Relaxed structures: Bi2O2Se

In Bi2O2Se, one Bi atom in 10 was replaced by Ti, Ge or Hf. All runs used one cell of 25 atoms, in which the atoms and the lattice relaxed.

Ti substituting for Bi in Bi2O2Se (I4/mmm), 1 in 10, spin-polarized, relaxed in PBE (VASP):
{"group": "I4", "cell": {"a": 8.733, "c": 12.315}, "sites": [["Bi", "2a", 0, 0, 0.2274], ["Bi", "8c", 0.1005, 0.3039, 0.7477], ["Bi", "8c", 0.1015, 0.295, 0.4539], ["O", "4b", 0, 0.5, 0.3513], ["O", "8c", 0.0934, 0.8111, 0.8561], ["O", "8c", 0.1027, 0.7981, 0.3514], ["Se", "2a", 0, 0, 0.5931], ["Se", "8c", 0.0997, 0.297, 0.1065], ["Ti", "2a", 0, 0, 0.9145]]}

Ge substituting for Bi in Bi2O2Se (I4/mmm), 1 in 10, spin-polarized, relaxed in PBE (VASP):
{"group": "I4", "cell": {"a": 8.718, "c": 12.387}, "sites": [["Bi", "2a", 0, 0, 0.8335], ["Bi", "8c", 0.0981, 0.3031, 0.3463], ["Bi", "8c", 0.1032, 0.2962, 0.0529], ["Ge", "2a", 0, 0, 0.5204], ["O", "4b", 0, 0.5, 0.4522], ["O", "8c", 0.0938, 0.8112, 0.4539], ["O", "8c", 0.1008, 0.7995, 0.9503], ["Se", "2a", 0, 0, 0.1932], ["Se", "8c", 0.1029, 0.3055, 0.7088]]}

Hf substituting for Bi in Bi2O2Se (I4/mmm), 1 in 10, relaxed in PBE (VASP):
{"group": "I4", "cell": {"a": 8.796, "c": 12.2}, "sites": [["Bi", "2a", 0, 0, 0.2396], ["Bi", "8c", 0.0982, 0.2972, 0.4581], ["Bi", "8c", 0.1043, 0.3021, 0.7504], ["Hf", "2a", 0, 0, 0.934], ["O", "4b", 0, 0.5, 0.3476], ["O", "8c", 0.0928, 0.8118, 0.8557], ["O", "8c", 0.1068, 0.7995, 0.3515], ["Se", "2a", 0, 0, 0.591], ["Se", "8c", 0.0955, 0.2813, 0.0943]]}
